Relaxed structures: Cu4OS

In Cu4OS, a fraction x of the S atoms was replaced by Se. Every composition used one cell of 12 atoms with 2 of these sites, and the atoms and the lattice relaxed.

Cu8O2SeS (F-43m), unstable to distortion according to a learned potential, relaxed in PBEsol (VASP):
{"group": "F-43m", "cell": {"a": 9.219}, "sites": [["Cu", "16e", 0.1133, 0.1133, 0.6133], ["Cu", "16e", 0.1166, 0.1166, 0.1166], ["O", "4a", 0, 0, 0], ["O", "4b", 0, 0, 0.5], ["S", "4c", 0.25, 0.25, 0.25], ["Se", "4d", 0.25, 0.25, 0.75]]}
